Be2CrCo (Fm-3m)

This crystal was modelled from Be2MnCo (Fm-3m) by replacing Mn by Cr.

Method
Structure relaxed by PBEsol in the program VASP. Also run on that structure: r2SCAN+rVV10 (VASP) and LDA (Quantum ESPRESSO). Relaxed separately: the machine-learned potential MACE-MPA-0.

Computing times, on virtual CPUs of a shared server
Method | k-points | One run
PBEsol (VASP) | 13×13×13 | not given
LDA (Quantum ESPRESSO) | 13×13×13 | 4.7 min on 1 CPU
r2SCAN+rVV10 (VASP) | 13×13×13 | not given
MACE-MPA-0 | n/a | under 1 s on 1 CPU
One run is the wall time to compute the 4-atom cell from scratch, at fixed geometry with those k-points, plus any analysis of its bands, orbitals and charges, which differs between methods.

The density of states is a broadened average over interpolated bands, and can be 20% or more from the value at the Fermi level itself. Bulk Be2CrCo was computed with parallel spins. At its relaxed geometry under PBEsol, one antiparallel start ends about 40 meV per magnetic atom higher, and no other order was tried.

Structure
{"space_group": "Fm-3m (No. 225)", "abc_angstrom": [5.292, 5.292, 5.292], "angles": [90, 90, 90], "sites": [["Be", "8c", 0.25, 0.25, 0.25], ["Cr", "4a", 0, 0, 0], ["Co", "4b", 0, 0, 0.5]]}

Properties
Formation energy (eV/atom): PBEsol gives −0.052, MACE-MPA-0 gives −0.074
Spin moment per atom (μB): PBEsol gives 0.65, r2SCAN+rVV10 gives 0.86, LDA gives 0.54
Volume per atom (Å³): PBEsol gives 9.26, MACE-MPA-0 gives 9.45
Bulk modulus (GPa): PBEsol gives 169, MACE-MPA-0 gives 170
Density of states at E_F (states/eV per atom): PBEsol gives 0.92, r2SCAN+rVV10 gives 0.59, LDA gives 0.98
Shear modulus (GPa): PBEsol gives 81, MACE-MPA-0 gives 94
Debye temperature from elasticity (K): PBEsol gives 592, MACE-MPA-0 gives 640

It has no band gap in PBEsol, and the states at the Fermi level are mainly Cr d and Co d.

Stability
At 0 K, PBEsol finds no imaginary vibration at the zone centre, though MACE-MPA-0 finds it unstable, with imaginary vibration in a supercell of 32 atoms (down to 101i cm⁻¹).